Relaxed structures: MnSn4

One point defect at a time was put into MnSn4: Mn interstitial; O interstitial. The perfect cell has 30 atoms. Its lattice was held, and the atoms relaxed.

A neutral Mn interstitial in MnSn4 (Fmmm), 30-atom cell, spin-polarized, relaxed in PBEsol:
{"group": "C2/m", "cell": {"a": 14.005, "b": 12.186, "c": 8.834, "beta": 108.9}, "sites": [["Mn", "2a", 0, 0, 0], ["Mn", "2c", 0, 0, 0.5], ["Mn", "2d", 0, 0.5, 0.5], ["Mn", "4i", 0.1622, 0.5, 0.3401], ["Mn", "4i", 0.1674, 0.5, 0.8364], ["Sn", "8j", 0.001, 0.1282, 0.2511], ["Sn", "8j", 0.0034, 0.3665, 0.7579], ["Sn", "8j", 0.1664, 0.1292, 0.0811], ["Sn", "8j", 0.1672, 0.3718, 0.0876], ["Sn", "8j", 0.168, 0.1276, 0.5825], ["Sn", "8j", 0.1707, 0.3663, 0.5911]]}
